Relaxed structures: CdHg3S3Te

In CdHg3S3Te, every Cd atom was replaced by Mg, Zn or Pb. Each began in the structure of CdHg3S3Te, and the atoms and the lattice relaxed within its symmetry.

CdHg3S3Te (Pmn21), relaxed in r2SCAN+SOC (our DFT code):
{"group": "Pmn2_1", "cell": {"a": 8.551, "b": 7.418, "c": 7.01}, "sites": [["Cd", "2a", 0, 0.2002, 0.5348], ["Hg", "2a", 0, 0.8462, 0.0007], ["Hg", "4b", 0.2374, 0.3442, 0.0369], ["S", "2a", 0, 0.1783, 0.8983], ["S", "4b", 0.2471, 0.6654, 0.9024], ["Te", "2a", 0, 0.8403, 0.4012]]}

CdHg3S3Te (Pmn21), relaxed in HSEsol (our DFT code):
{"group": "Pmn2_1", "cell": {"a": 8.47, "b": 7.344, "c": 6.933}, "sites": [["Cd", "2a", 0, 0.1989, 0.5349], ["Hg", "2a", 0, 0.8445, 0.0001], ["Hg", "4b", 0.2371, 0.3436, 0.0366], ["S", "2a", 0, 0.1773, 0.8987], ["S", "4b", 0.2475, 0.6654, 0.9027], ["Te", "2a", 0, 0.8401, 0.4013]]}

CdHg3S3Te (Pmn21), relaxed in HSE06 (our DFT code):
{"group": "Pmn2_1", "cell": {"a": 8.577, "b": 7.44, "c": 7.02}, "sites": [["Cd", "2a", 0, 0.1985, 0.5351], ["Hg", "2a", 0, 0.8437, 0.0007], ["Hg", "4b", 0.2373, 0.3432, 0.0361], ["S", "2a", 0, 0.1769, 0.899], ["S", "4b", 0.2479, 0.665, 0.9026], ["Te", "2a", 0, 0.84, 0.4014]]}

CdHg3S3Te (Pmn21), relaxed in LDA (CP2K):
{"group": "Pmn2_1", "cell": {"a": 8.434, "b": 7.32, "c": 6.923}, "sites": [["Cd", "2a", 0, 0.1974, 0.5341], ["Hg", "2a", 0, 0.846, 0.9991], ["Hg", "4b", 0.2358, 0.3449, 0.038], ["S", "2a", 0, 0.1779, 0.898], ["S", "4b", 0.2471, 0.6657, 0.9027], ["Te", "2a", 0, 0.8392, 0.4009]]}

MgHg3S3Te (Pmn21), relaxed in PBEsol (our DFT code):
{"group": "Pmn2_1", "cell": {"a": 8.44, "b": 7.338, "c": 6.905}, "sites": [["Hg", "2a", 0, 0.8474, 0.0032], ["Hg", "4b", 0.2381, 0.3451, 0.0339], ["Mg", "2a", 0, 0.2102, 0.5375], ["S", "2a", 0, 0.1798, 0.8907], ["S", "4b", 0.249, 0.331, 0.4041], ["Te", "2a", 0, 0.8501, 0.4061]]}

MgHg3S3Te (Pmn21), relaxed in r2SCAN+SOC (our DFT code):
{"group": "Pmn2_1", "cell": {"a": 8.464, "b": 7.383, "c": 6.946}, "sites": [["Hg", "2a", 0, 0.8484, 0.0039], ["Hg", "4b", 0.2382, 0.3454, 0.0347], ["Mg", "2a", 0, 0.2086, 0.5369], ["S", "2a", 0, 0.1803, 0.8884], ["S", "4b", 0.2477, 0.3309, 0.4047], ["Te", "2a", 0, 0.8499, 0.4057]]}

MgHg3S3Te (Pmn21), relaxed in HSEsol (our DFT code):
{"group": "Pmn2_1", "cell": {"a": 8.404, "b": 7.307, "c": 6.879}, "sites": [["Hg", "2a", 0, 0.8463, 0.0029], ["Hg", "4b", 0.238, 0.3441, 0.0344], ["Mg", "2a", 0, 0.2087, 0.5372], ["S", "2a", 0, 0.1791, 0.8907], ["S", "4b", 0.2487, 0.3317, 0.4043], ["Te", "2a", 0, 0.8493, 0.4054]]}

ZnHg3S3Te (Pmn21), relaxed in PBEsol (our DFT code):
{"group": "Pmn2_1", "cell": {"a": 8.257, "b": 7.295, "c": 6.823}, "sites": [["Hg", "2a", 0, 0.8522, 0.0026], ["Hg", "4b", 0.2378, 0.3451, 0.0359], ["S", "2a", 0, 0.1816, 0.8744], ["S", "4b", 0.2393, 0.3283, 0.4102], ["Te", "2a", 0, 0.8622, 0.4098], ["Zn", "2a", 0, 0.2042, 0.5346]]}

ZnHg3S3Te (Pmn21), relaxed in r2SCAN+SOC (our DFT code):
{"group": "Pmn2_1", "cell": {"a": 8.305, "b": 7.334, "c": 6.865}, "sites": [["Hg", "2a", 0, 0.8541, 0.004], ["Hg", "4b", 0.2383, 0.3456, 0.036], ["S", "2a", 0, 0.1827, 0.8739], ["S", "4b", 0.2392, 0.328, 0.41], ["Te", "2a", 0, 0.8613, 0.4095], ["Zn", "2a", 0, 0.2043, 0.5342]]}

ZnHg3S3Te (Pmn21), relaxed in HSEsol (our DFT code):
{"group": "Pmn2_1", "cell": {"a": 8.245, "b": 7.262, "c": 6.801}, "sites": [["Hg", "2a", 0, 0.851, 0.0024], ["Hg", "4b", 0.238, 0.3442, 0.0359], ["S", "2a", 0, 0.1811, 0.8765], ["S", "4b", 0.2401, 0.3289, 0.4098], ["Te", "2a", 0, 0.8603, 0.4087], ["Zn", "2a", 0, 0.2033, 0.5347]]}

ZnHg3S3Te (Pmn21), relaxed in HSE06 (our DFT code):
{"group": "Pmn2_1", "cell": {"a": 8.353, "b": 7.356, "c": 6.881}, "sites": [["Hg", "2a", 0, 0.8509, 0.0037], ["Hg", "4b", 0.2384, 0.3442, 0.0349], ["S", "2a", 0, 0.181, 0.8768], ["S", "4b", 0.2398, 0.3289, 0.4096], ["Te", "2a", 0, 0.8602, 0.4092], ["Zn", "2a", 0, 0.2037, 0.5349]]}

Hg3PbS3Te (Pmn21), relaxed in PBEsol (our DFT code):
{"group": "Pmn2_1", "cell": {"a": 8.686, "b": 7.273, "c": 6.842}, "sites": [["Hg", "2a", 0, 0.7587, 0.0373], ["Hg", "4b", 0.225, 0.2273, 0.054], ["Pb", "2a", 0, 0.4079, 0.5971], ["S", "2a", 0, 0.1166, 0.868], ["S", "4b", 0.2178, 0.5982, 0.8547], ["Te", "2a", 0, 0.9195, 0.3939]]}

Hg3PbS3Te (Pmn21), relaxed in r2SCAN+SOC (our DFT code):
{"group": "Pmn2_1", "cell": {"a": 8.68, "b": 7.55, "c": 6.924}, "sites": [["Hg", "2a", 0, 0.7508, 0.0389], ["Hg", "4b", 0.2256, 0.2227, 0.0581], ["Pb", "2a", 0, 0.41, 0.6081], ["S", "2a", 0, 0.1251, 0.8687], ["S", "4b", 0.2169, 0.602, 0.8483], ["Te", "2a", 0, 0.9139, 0.385]]}

Hg3PbS3Te (Pmn21), relaxed in HSEsol (our DFT code):
{"group": "Pmn2_1", "cell": {"a": 8.661, "b": 7.29, "c": 6.861}, "sites": [["Hg", "2a", 0, 0.7586, 0.0342], ["Hg", "4b", 0.2268, 0.2284, 0.0537], ["Pb", "2a", 0, 0.4058, 0.6014], ["S", "2a", 0, 0.1198, 0.8737], ["S", "4b", 0.2174, 0.6003, 0.8531], ["Te", "2a", 0, 0.9127, 0.3906]]}

Hg3PbS3Te (Pmn21), relaxed in HSE06 (our DFT code):
{"group": "Pmn2_1", "cell": {"a": 8.694, "b": 7.785, "c": 6.93}, "sites": [["Hg", "2a", 0, 0.7504, 0.0367], ["Hg", "4b", 0.2279, 0.2256, 0.0558], ["Pb", "2a", 0, 0.4162, 0.6148], ["S", "2a", 0, 0.1358, 0.8694], ["S", "4b", 0.2181, 0.6068, 0.8492], ["Te", "2a", 0, 0.9079, 0.3826]]}

Hg3PbS3Te (Pmn21), relaxed in LDA (CP2K):
{"group": "Pmn2_1", "cell": {"a": 8.586, "b": 7.16, "c": 6.776}, "sites": [["Hg", "2a", 0, 0.755, 0.0372], ["Hg", "4b", 0.2248, 0.2234, 0.0563], ["Pb", "2a", 0, 0.4052, 0.5966], ["S", "2a", 0, 0.1119, 0.8646], ["S", "4b", 0.219, 0.5932, 0.8546], ["Te", "2a", 0, 0.9261, 0.3935]]}

MgHg3S3Te (Pmn21), held on the lattice of CdHg3S3Te, relaxed in r2SCAN (our DFT code):
{"group": "Pmn2_1", "cell": {"a": 8.575, "b": 7.444, "c": 7.027}, "sites": [["Hg", "2a", 0, 0.8476, 0.0046], ["Hg", "4b", 0.2379, 0.345, 0.0345], ["Mg", "2a", 0, 0.2076, 0.5369], ["S", "2a", 0, 0.1807, 0.8876], ["S", "4b", 0.2466, 0.3302, 0.4049], ["Te", "2a", 0, 0.8487, 0.4057]]}

MgHg3S3Te (Pmn21), held on the lattice of CdHg3S3Te, relaxed in PBEsol (our DFT code):
{"group": "Pmn2_1", "cell": {"a": 8.494, "b": 7.38, "c": 6.96}, "sites": [["Hg", "2a", 0, 0.8465, 0.0036], ["Hg", "4b", 0.238, 0.345, 0.034], ["Mg", "2a", 0, 0.2093, 0.5378], ["S", "2a", 0, 0.1795, 0.8911], ["S", "4b", 0.2487, 0.3313, 0.4038], ["Te", "2a", 0, 0.8489, 0.4056]]}

MgHg3S3Te (Pmn21), held on the lattice of CdHg3S3Te, relaxed in r2SCAN+SOC (our DFT code):
{"group": "Pmn2_1", "cell": {"a": 8.55, "b": 7.419, "c": 7.01}, "sites": [["Hg", "2a", 0, 0.8472, 0.0047], ["Hg", "4b", 0.2379, 0.3451, 0.0345], ["Mg", "2a", 0, 0.208, 0.5371], ["S", "2a", 0, 0.1804, 0.8887], ["S", "4b", 0.2473, 0.3306, 0.4043], ["Te", "2a", 0, 0.848, 0.4054]]}

MgHg3S3Te (Pmn21), held on the lattice of CdHg3S3Te, relaxed in HSEsol (our DFT code):
{"group": "Pmn2_1", "cell": {"a": 8.471, "b": 7.344, "c": 6.933}, "sites": [["Hg", "2a", 0, 0.8453, 0.0036], ["Hg", "4b", 0.2377, 0.344, 0.0342], ["Mg", "2a", 0, 0.208, 0.5374], ["S", "2a", 0, 0.179, 0.8911], ["S", "4b", 0.2484, 0.3315, 0.4039], ["Te", "2a", 0, 0.8478, 0.4052]]}

MgHg3S3Te (Pmn21), held on the lattice of CdHg3S3Te, relaxed in HSE06 (our DFT code):
{"group": "Pmn2_1", "cell": {"a": 8.579, "b": 7.441, "c": 7.018}, "sites": [["Hg", "2a", 0, 0.8454, 0.0048], ["Hg", "4b", 0.2379, 0.3439, 0.0336], ["Mg", "2a", 0, 0.2073, 0.5373], ["S", "2a", 0, 0.1793, 0.8895], ["S", "4b", 0.2469, 0.3311, 0.4046], ["Te", "2a", 0, 0.8483, 0.4057]]}
